Crystal record: MoCo7 (Pmmm)

This crystal was derived from FeCo7 (Pmmm) by replacing Fe by Mo.

Method
Structure relaxed by r2SCAN in the program VASP. Also run on that structure: GAM (VASP). Relaxed separately: PBEsol (VASP) and the machine-learned potential SevenNet-0.

Computing times, on virtual CPUs of a shared Intel Xeon server
Method | k-points | One run
r2SCAN (VASP) | 16×8×6 | not given
PBEsol (VASP) | 16×8×6 | not given
GAM (VASP) | 16×8×6 | not given
SevenNet-0 | n/a | under 1 s on 1 CPU
PBEsol+DMFT (w2dynamics) | 14×8×6 | 14 min on 16 CPUs
One run is the wall time to compute the 8-atom cell from scratch, at fixed geometry with those k-points, plus any analysis of its bands, orbitals and charges, which differs between methods. DMFT's k-points and times are for primitive cells, which can have fewer atoms, and one run covers its bands and all the iterations of its loop.

r2SCAN tends to overstate a metal's moments. GAM is a nonseparable gradient functional of the Minnesota family, made for molecules, including those with transition metals. The density of states is a broadened average over interpolated bands, and can be 20% or more from the value at the Fermi level itself. Bulk MoCo7 was computed with parallel spins. At its relaxed geometry under PBEsol, the lower of two antiparallel starts ends within 15 meV per magnetic atom, so the true order is left open. That test may not hold for r2SCAN, which finds much larger moments.

Structure
The crystal is orthorhombic, Pmmm (No. 47), with a = 2.531 Å, b = 5.108 Å, c = 7.120 Å. Its sites are Mo 1a (0, 0, 0); Co 1c (0, 0, 1/2), 1e (0, 1/2, 0), 1g (0, 1/2, 1/2), 4v (1/2, 0.260, 0.263).

Stability
At 0 K, SevenNet-0 finds no imaginary vibration in a supercell of 64 atoms. In r2SCAN it is unstable against its elements.

Properties
Property | Method and value
Formation energy (eV/atom) | r2SCAN gives 0.089, PBEsol gives 0.081, SevenNet-0 gives 0.002
Spin moment per atom (μB) | r2SCAN gives 1.56, PBEsol gives 1.09, GAM gives 1.47
Volume per atom (Å³) | r2SCAN gives 11.51, PBEsol gives 10.88, SevenNet-0 gives 11.39
Bulk modulus (GPa) | SevenNet-0 gives 223
Density of states at E_F (states/eV per atom) | r2SCAN gives 0.76, PBEsol gives 1.30, GAM gives 1.23

It has no band gap in r2SCAN, and the states at the Fermi level are mainly Co d. The force field EAM has no result, as it relaxes the crystal to another structure. Dynamical mean-field theory (PBEsol+DMFT in w2dynamics; U = 7.3 eV and J = 0.88 eV on Co d; U = 3.2 eV and J = 0.53 eV on Mo d) describes the paramagnet at 600 K. Such results depend on U and J. The paramagnet is a Fermi liquid. It has a mass enhancement of 2.2 and unscreened d moments of up to 0.9 μB.